Trigonal CoWPAs from first principles

This crystal was modelled from MnVPAs (P3m1; itself made from CrAs by substitution) by replacing V by W, then replacing Mn by Co.

PBEsol: plane-wave DFT (VASP), gave the structure
PET-OMat-S: machine-learned potential, relaxed for itself

Computing times, on virtual CPUs of a shared server
Method | k-points | One run
PBEsol (VASP) | 14×14×6 | 2.5 min on 1 CPU
r2SCAN (VASP) | 14×14×6 | 6.1 min on 1 CPU
PET-OMat-S | n/a | under 1 s on 1 CPU
One run is the wall time to compute the 4-atom cell from scratch, at fixed geometry with those k-points, plus any analysis of its bands, orbitals and charges, which differs between methods.

A machine-learned potential finds that this structure, once disturbed, distorts and gains at least 15 meV per atom. The density of states is a broadened average over interpolated bands, and can be 20% or more from the value at the Fermi level itself. The properties listed below are for a state with no moment on Co. The formation energy's elemental references include orthorhombic P. The Fermi velocity is from interpolated bands, which at times puts it 10 to 20% too low.

Trigonal, P3m1 (No. 156), with a = 3.318 Å, c = 5.769 Å
P 1b (1/3, 2/3, 0.287)
W 1a (0, 0, 0.015)
Co 1a (0, 0, 0.480)
As 1c (2/3, 1/3, 0.718)

Property | PBEsol | PET-OMat-S
Formation energy (eV/atom) | −0.350 | −0.247
Volume per atom (Å³) | 13.75 | 14.23
Bulk modulus (GPa) | n/a | 187
Density of states at E_F (states/eV per atom) | 0.52 | n/a
Mean Fermi velocity (10⁵ m/s) | 4.2 | n/a

It has no band gap in PBEsol, and the states at the Fermi level are mainly Co d and W d.

At 0 K, PET-OMat-S finds it unstable, with imaginary vibration in a supercell of 16 atoms (down to 63i cm⁻¹).